Relaxed structures: AuSn

The amount of Cu in AuSn was varied, by putting it in place of one Au atom in cells of 32, 16 and 8 atoms. In each cell the atoms and the lattice relaxed.

AuSn (P63/mmc), relaxed in PW91 (GPAW):
{"group": "P6_3/mmc", "cell": {"a": 4.402, "c": 5.694}, "sites": [["Au", "2a", 0, 0, 0], ["Sn", "2c", "1/3", "2/3", 0.25]]}

Cu substituting for Au in AuSn (P63/mmc), 6.25% Cu, relaxed in LDA (VASP):
{"group": "P-3m1", "cell": {"a": 8.574, "c": 10.94}, "sites": [["Au", "1b", 0, 0, 0.5], ["Au", "2c", 0, 0, 0.2404], ["Au", "3e", 0, 0.5, 0], ["Au", "3f", 0, 0.5, 0.5], ["Au", "6i", 0.0059, 0.5029, 0.7504], ["Cu", "1a", 0, 0, 0], ["Sn", "2d", "1/3", "2/3", 0.129], ["Sn", "2d", "1/3", "2/3", 0.6239], ["Sn", "6i", 0.1637, 0.3274, 0.8812], ["Sn", "6i", 0.1652, 0.3305, 0.3733]]}

Cu substituting for Au in AuSn (P63/mmc), 6.25% Cu, relaxed in PBE (SIESTA):
{"group": "P-3m1", "cell": {"a": 8.813, "c": 11.252}, "sites": [["Au", "1b", 0, 0, 0.5], ["Au", "2c", 0, 0, 0.2409], ["Au", "3e", 0, 0.5, 0], ["Au", "3f", 0, 0.5, 0.5], ["Au", "6i", 0.0053, 0.5026, 0.7505], ["Cu", "1a", 0, 0, 0], ["Sn", "2d", "1/3", "2/3", 0.129], ["Sn", "2d", "1/3", "2/3", 0.6241], ["Sn", "6i", 0.1638, 0.3276, 0.8813], ["Sn", "6i", 0.1653, 0.3307, 0.3732]]}

Cu substituting for Au in AuSn (P63/mmc), 12.5% Cu, relaxed in LDA (VASP):
{"group": "C2/m", "cell": {"a": 10.86, "b": 8.546, "c": 9.18, "beta": 126.14}, "sites": [["Au", "2a", 0, 0, 0], ["Au", "4f", 0.25, 0.25, 0.5], ["Au", "4h", 0, 0.2593, 0.5], ["Au", "4i", 0.2394, 0.5, 0.9959], ["Cu", "2b", 0, 0.5, 0], ["Sn", "4i", 0.0355, 0, 0.3314], ["Sn", "4i", 0.0455, 0.5, 0.3263], ["Sn", "8j", 0.2016, 0.2528, 0.1622]]}

Cu substituting for Au in AuSn (P63/mmc), 12.5% Cu, relaxed in PBE (SIESTA):
{"group": "C2/m", "cell": {"a": 11.199, "b": 8.833, "c": 9.401, "beta": 126.33}, "sites": [["Au", "2a", 0, 0, 0], ["Au", "4f", 0.25, 0.25, 0.5], ["Au", "4h", 0, 0.2593, 0.5], ["Au", "4i", 0.2402, 0.5, 0.9956], ["Cu", "2b", 0, 0.5, 0], ["Sn", "4i", 0.0359, 0, 0.3331], ["Sn", "4i", 0.0473, 0.5, 0.3279], ["Sn", "8j", 0.2008, 0.2531, 0.1609]]}

Cu substituting for Au in AuSn (P63/mmc), 25% Cu, relaxed in LDA (VASP):
8
Lattice="4.2487 0 0 -2.1243 3.6795 0 0 0 10.6921" pbc="T T T"
Au 0 0 0.118
Sn 0 2.453 1.499
Cu 0 0 2.673
Sn 2.124 1.226 3.848
Au 0 0 5.228
Sn 0 2.453 6.625
Au 0 0 8.019
Sn 2.124 1.226 9.413

Cu substituting for Au in AuSn (P63/mmc), 25% Cu, relaxed in PW91 (GPAW):
8
Lattice="4.3562 0 0 -2.1781 3.7725 0 0 0 11.0402" pbc="T T T"
Au 0 0 0.125
Sn 0 2.515 1.54
Cu 0 0 2.76
Sn 2.178 1.258 3.98
Au 0 0 5.395
Sn 0 2.515 6.841
Au 0 0 8.28
Sn 2.178 1.258 9.719

Cu substituting for Au in AuSn (P63/mmc), 25% Cu, relaxed in r2SCAN (VASP):
8
Lattice="4.3015 0 0 -2.1507 3.7252 0 0 0 10.8593" pbc="T T T"
Au 0 0 0.121
Sn 0 2.483 1.517
Cu 0 0 2.715
Sn 2.151 1.242 3.913
Au 0 0 5.308
Sn 0 2.483 6.73
Au 0 0 8.145
Sn 2.151 1.242 9.559

Cu substituting for Au in AuSn (P63/mmc), 25% Cu, relaxed in PBE (SIESTA):
8
Lattice="4.3699 0 0 -2.1849 3.7844 0 0 0 11.0054" pbc="T T T"
Au 0 0 0.121
Sn 0 2.523 1.538
Cu 0 0 2.751
Sn 2.185 1.261 3.965
Au 0 0 5.382
Sn 0 2.523 6.817
Au 0 0 8.254
Sn 2.185 1.261 9.691
